Relaxed structures: MnNiGe

In MnNiGe, every Ge atom was replaced by Si, Ga or Sn. Each began in the structure of MnNiGe, and the atoms and the lattice relaxed within its symmetry.

MnNiSi (P63/mmc), spin-polarized, relaxed in PBEsol (VASP):
{"group": "P6_3/mmc", "cell": {"a": 3.907, "c": 5.045}, "sites": [["Mn", "2a", 0, 0, 0], ["Ni", "2c", "1/3", "2/3", 0.25], ["Si", "2d", "1/3", "2/3", 0.75]]}

MnNiSi (P63/mmc), spin-polarized, relaxed in LDA (our DFT code):
{"group": "P6_3/mmc", "cell": {"a": 3.863, "c": 4.95}, "sites": [["Mn", "2a", 0, 0, 0], ["Ni", "2c", "1/3", "2/3", 0.25], ["Si", "2d", "1/3", "2/3", 0.75]]}

MnNiSi (P63/mmc), spin-polarized, relaxed in r2SCAN (our DFT code) (doubtful):
{"group": "P6_3/mmc", "cell": {"a": 3.938, "c": 5.359}, "sites": [["Mn", "2a", 0, 0, 0], ["Ni", "2c", "1/3", "2/3", 0.25], ["Si", "2d", "1/3", "2/3", 0.75]]}

MnNiGa (P63/mmc), spin-polarized, relaxed in PBEsol (VASP):
{"group": "P6_3/mmc", "cell": {"a": 4.067, "c": 5.086}, "sites": [["Ga", "2d", "1/3", "2/3", 0.75], ["Mn", "2a", 0, 0, 0], ["Ni", "2c", "1/3", "2/3", 0.25]]}

MnNiGa (P63/mmc), spin-polarized, relaxed in LDA (our DFT code):
{"group": "P6_3/mmc", "cell": {"a": 4.013, "c": 4.986}, "sites": [["Ga", "2d", "1/3", "2/3", 0.75], ["Mn", "2a", 0, 0, 0], ["Ni", "2c", "1/3", "2/3", 0.25]]}

MnNiSn (P63/mmc), spin-polarized, relaxed in LDA (our DFT code):
{"group": "P6_3/mmc", "cell": {"a": 4.244, "c": 5.275}, "sites": [["Mn", "2a", 0, 0, 0], ["Ni", "2c", "1/3", "2/3", 0.25], ["Sn", "2d", "1/3", "2/3", 0.75]]}

MnNiSn (P63/mmc), held on the lattice of MnNiGe, spin-polarized, relaxed in PBEsol (VASP):
{"group": "P6_3/mmc", "cell": {"a": 4.01, "c": 5.163}, "sites": [["Mn", "2a", 0, 0, 0], ["Ni", "2c", "1/3", "2/3", 0.25], ["Sn", "2d", "1/3", "2/3", 0.75]]}

MnNiSn (P63/mmc), held on the lattice of MnNiGe, spin-polarized, relaxed in LDA (our DFT code):
{"group": "P6_3/mmc", "cell": {"a": 3.958, "c": 5.09}, "sites": [["Mn", "2a", 0, 0, 0], ["Ni", "2c", "1/3", "2/3", 0.25], ["Sn", "2d", "1/3", "2/3", 0.75]]}

MnNiSn (P63/mmc), held on the lattice of MnNiGe, spin-polarized, relaxed in r2SCAN (our DFT code) (doubtful):
{"group": "P6_3/mmc", "cell": {"a": 4.06, "c": 5.496}, "sites": [["Mn", "2a", 0, 0, 0], ["Ni", "2c", "1/3", "2/3", 0.25], ["Sn", "2d", "1/3", "2/3", 0.75]]}
